Relaxed structures: ReMn2Cu3Al6

A uniaxial stress strained ReMn2Cu3Al6 along [001]. Positive strain is tensile. Indices refer to the conventional cell of the ordered crystal (C2/m). On the tetragonal axes of the simpler crystal in which Mn and Re aren't told apart, [001] is of the type <111>. The atoms and the rest of the lattice relaxed, so that the only stress is the imposed one.

ReMn2Cu3Al6 (C2/m), +1.5% uniaxial strain along [001], spin-polarized, relaxed in PBE (VASP):
{"group": "C2/m", "cell": {"a": 12.212, "b": 4.081, "c": 7.729, "beta": 122.03}, "sites": [["Al", "4i", 0.0839, 0.5, 0.7484], ["Al", "4i", 0.0846, 0, 0.2487], ["Al", "4i", 0.2482, 0.5, 0.2485], ["Cu", "2b", 0, 0.5, 0], ["Cu", "4i", 0.1649, 0, 0.9935], ["Mn", "4i", 0.1693, 0.5, 0.4983], ["Re", "2c", 0, 0, 0.5]]}

ReMn2Cu3Al6 (C2/m), +3% uniaxial strain along [001], spin-polarized, relaxed in PBE (VASP):
{"group": "C2/m", "cell": {"a": 12.137, "b": 4.051, "c": 7.845, "beta": 121.65}, "sites": [["Al", "4i", 0.0839, 0.5, 0.748], ["Al", "4i", 0.084, 0, 0.2484], ["Al", "4i", 0.2481, 0.5, 0.2486], ["Cu", "2b", 0, 0.5, 0], ["Cu", "4i", 0.1657, 0, 0.9943], ["Mn", "4i", 0.1697, 0.5, 0.4981], ["Re", "2c", 0, 0, 0.5]]}

ReMn2Cu3Al6 (C2/m), +4.5% uniaxial strain along [001], spin-polarized, relaxed in PBE (VASP):
{"group": "C2/m", "cell": {"a": 12.065, "b": 4.02, "c": 7.961, "beta": 121.26}, "sites": [["Al", "4i", 0.0835, 0, 0.2487], ["Al", "4i", 0.0839, 0.5, 0.7479], ["Al", "4i", 0.2481, 0.5, 0.2491], ["Cu", "2b", 0, 0.5, 0], ["Cu", "4i", 0.1665, 0, 0.996], ["Mn", "4i", 0.17, 0.5, 0.4984], ["Re", "2c", 0, 0, 0.5]]}

ReMn2Cu3Al6 (C2/m), +4.5% uniaxial strain along [001], other dimensions held, spin-polarized, relaxed in PBE (VASP):
{"group": "C2/m", "cell": {"a": 12.449, "b": 4.112, "c": 7.958, "beta": 123.58}, "sites": [["Al", "4i", 0.0828, 0, 0.2487], ["Al", "4i", 0.0847, 0.5, 0.7462], ["Al", "4i", 0.2475, 0.5, 0.2489], ["Cu", "2b", 0, 0.5, 0], ["Cu", "4i", 0.1661, 0, 0.9913], ["Mn", "4i", 0.169, 0.5, 0.4968], ["Re", "2c", 0, 0, 0.5]]}
